Sr3HfZrO7 (I4mm)

Sr3HfZrO7 was built from Sr3HfTiO7 (I4mm; itself made from Sr3Ti2O7 by substitution) by replacing Ti by Zr.

Structure relaxed by PBEsol in the program VASP. Also run on that structure: r2SCAN (VASP). Relaxed separately: the machine-learned potential CHGNet 0.3.0.

Computing times, on virtual CPUs of a shared server
Method | k-points | One run
PBEsol (VASP) | 8×8×8 | 1.9 min on 6 CPUs
r2SCAN (VASP) | 8×8×8 | 5.3 min on 6 CPUs
CHGNet 0.3.0 | n/a | under 1 s on 1 CPU
One run is the wall time to compute the 12-atom cell from scratch, at fixed geometry with those k-points, plus any analysis of its bands, orbitals and charges, which differs between methods.

A machine-learned potential finds that this structure, once disturbed, distorts and gains at least 24 meV per atom.

The crystal is tetragonal (I4mm). Its primitive cell in extended XYZ format, in Å:
12
Lattice="0 2.9029 -2.9029 0 2.9029 2.9029 10.4098 0 -2.9029" pbc="T T T"
O 2.044 1.451 -1.451
O 4.136 2.903 -2.903
O 0.016 2.903 -2.903
O 8.372 1.451 -1.451
O 8.372 4.354 -1.451
O 2.044 4.354 -1.451
O 6.254 2.903 0
Zr 8.33 2.903 0
Sr 3.866 2.903 0
Sr 0.01 2.903 0
Sr 6.524 2.903 -2.903
Hf 2.081 2.903 -2.903

Hf has 6 O at 2.05 to 2.07 Å; Zr has 6 O at 2.05 to 2.10 Å.

At 0 K, CHGNet 0.3.0 finds it unstable, with imaginary vibration at the zone centre (down to 89i cm⁻¹).

Band gap (eV): PBEsol gives 3.27, r2SCAN gives 3.88
Formation energy (eV/atom): PBEsol gives −3.325
Volume per atom (Å³): PBEsol gives 14.62, CHGNet 0.3.0 gives 15.22
Harmonic-mean electron mass (m_e): PBEsol gives 0.520, r2SCAN gives 0.544
Harmonic-mean hole mass (m_e): PBEsol gives 1.37, r2SCAN gives 1.41

In PBEsol the gap is indirect; the valence edge is mainly O p; the conduction edge is mainly Zr d.